Computed properties of LaMnCrIr2As12 (P-1)

LaMnCrIr2As12 was modelled from LaMn2Ir2As12 (C2/m; itself made from LaOs4As12 by substitution) by replacing 50% of the Mn by Fe in an ordered pattern, then replacing Fe by Cr.

The geometry is from PBE (420 eV cutoff) under symmetry constraints. Values from the machine-learned potential SevenNet-0 follow a separate relaxation.

Computing times, on virtual CPUs of a shared Intel Xeon (Granite Rapids) server
Method | k-points | One run
PBE | 6×6×6 | 3.5 min on 16 CPUs
SevenNet-0 | n/a | under 1 s on 1 CPU
One run is the wall time to compute the 17-atom cell from scratch, at fixed geometry with those k-points, plus any analysis of its bands, orbitals and charges, which differs between methods.

The density of states is a broadened average over interpolated bands, and can be 20% or more from the value at the Fermi level itself. The formation energy's elemental references include antiferromagnetic fcc Mn. The spins were started parallel, and another order may lie lower.

The crystal is triclinic, P-1 (No. 2), with a = 7.411 Å, b = 7.430 Å, c = 7.440 Å, α = 109.6°, β = 109.3°, γ = 109.4°. Its sites are Cr 1d (1/2, 0, 0); Mn 1b (0, 0, 1/2); As 2i (0.496, 0.146, 0.346), 2i (0.193, 0.856, 0.353), 2i (0.142, 0.335, 0.496), 2i (0.849, 0.346, 0.200), 2i (0.334, 0.187, 0.838), 2i (0.352, 0.497, 0.146); La 1a (0, 0, 0); Ir 1h (1/2, 1/2, 1/2), 1c (0, 1/2, 0).

At 0 K, SevenNet-0 finds no imaginary vibration at the zone centre.

Property | PBE | SevenNet-0
Formation energy (eV/atom) | −0.434 | −0.471
Spin moment per atom (μB) | 0.12 | n/a
Volume per atom (Å³) | 18.58 | 18.56
Bulk modulus (GPa) | n/a | 117
Density of states within 0.4 eV of E_F (states/eV per atom) | 0.25 | n/a

It has no band gap in PBE, and the states at the Fermi level are mainly As p and Cr d.